Relaxed structures: Pt3SSe5

One point defect at a time was put into Pt3SSe5: Pt vacancy (site 3 of 3); O interstitial. The perfect cell has 36 atoms. Its lattice was held, and the atoms relaxed.

Pt3SSe5 (P3m1), relaxed in PBE+D3(BJ) (VASP):
{"group": "P3m1", "cell": {"a": 3.74, "c": 14.352}, "sites": [["Pt", "1a", 0, 0, 0.3382], ["Pt", "1a", 0, 0, 0.66], ["Pt", "1a", 0, 0, 0.9989], ["S", "1b", "1/3", "2/3", 0.5798], ["Se", "1b", "1/3", "2/3", 0.2481], ["Se", "1b", "1/3", "2/3", 0.9085], ["Se", "1c", "2/3", "1/3", 0.0893], ["Se", "1c", "2/3", "1/3", 0.4284], ["Se", "1c", "2/3", "1/3", 0.7489]]}

A neutral Pt vacancy (site 3 of 3) in Pt3SSe5 (P3m1), 36-atom cell, relaxed in PBE+D3(BJ) (VASP):
{"group": "P3m1", "cell": {"a": 7.48, "c": 14.352}, "sites": [["Pt", "1b", "1/3", "2/3", 0.3419], ["Pt", "1b", "1/3", "2/3", 0.9992], ["Pt", "3d", 0.3311, 0.1656, 0.9981], ["Pt", "3d", 0.333, 0.1665, 0.6625], ["Pt", "3d", 0.3363, 0.1681, 0.3423], ["S", "1a", 0, 0, 0.4327], ["S", "3d", 0.5007, 0.0014, 0.4216], ["Se", "1a", 0, 0, 0.0937], ["Se", "1a", 0, 0, 0.7519], ["Se", "1c", "2/3", "1/3", 0.2476], ["Se", "1c", "2/3", "1/3", 0.5733], ["Se", "1c", "2/3", "1/3", 0.8983], ["Se", "3d", 0.162, 0.3239, 0.5705], ["Se", "3d", 0.1648, 0.3296, 0.2549], ["Se", "3d", 0.1666, 0.3333, 0.9084], ["Se", "3d", 0.5019, 0.0037, 0.0873], ["Se", "3d", 0.5028, 0.0056, 0.7543]]}

A neutral O interstitial in Pt3SSe5 (P3m1), 36-atom cell, relaxed in PBE+D3(BJ) (VASP):
37
Lattice="7.4803 0 0 -3.7401 6.4781 0 0 0 14.3522" pbc="T T T"
Se 0.098 2.227 1.18
Se 3.809 2.199 1.189
Se -1.762 5.449 1.18
Se 1.472 5.169 1.354
O 2.976 6.037 1.507
Se 1.849 1.068 3.64
Se 5.579 1.091 3.68
Se -0.086 4.269 3.709
Se 3.734 4.286 3.68
Pt 1.843 3.217 4.932
Pt -0.033 6.466 4.932
Pt 3.719 6.466 4.927
Pt 5.561 3.211 4.992
S -0.018 2.14 6.085
S 3.685 2.127 6.097
S -1.896 5.393 6.085
S 1.854 5.389 6.069
Se 1.896 1.094 8.163
Se 5.64 1.097 8.157
Se 0.037 4.34 8.155
Se 3.77 4.336 8.157
Pt 0.031 0.018 9.448
Pt 3.778 0.021 9.441
Pt -1.829 3.263 9.434
Pt 1.907 3.262 9.441
Se 0.04 2.184 10.72
Se 3.788 2.187 10.716
Se -1.829 5.42 10.72
Se 1.906 5.419 10.736
Se 2.016 1.164 12.832
Se 0.045 4.345 12.897
Se 5.724 1.106 12.974
Se 3.82 4.404 12.974
Pt 3.819 0.03 14.211
Pt 0.241 0.139 14.183
Pt -1.796 3.282 14.248
Pt 1.935 3.292 14.211
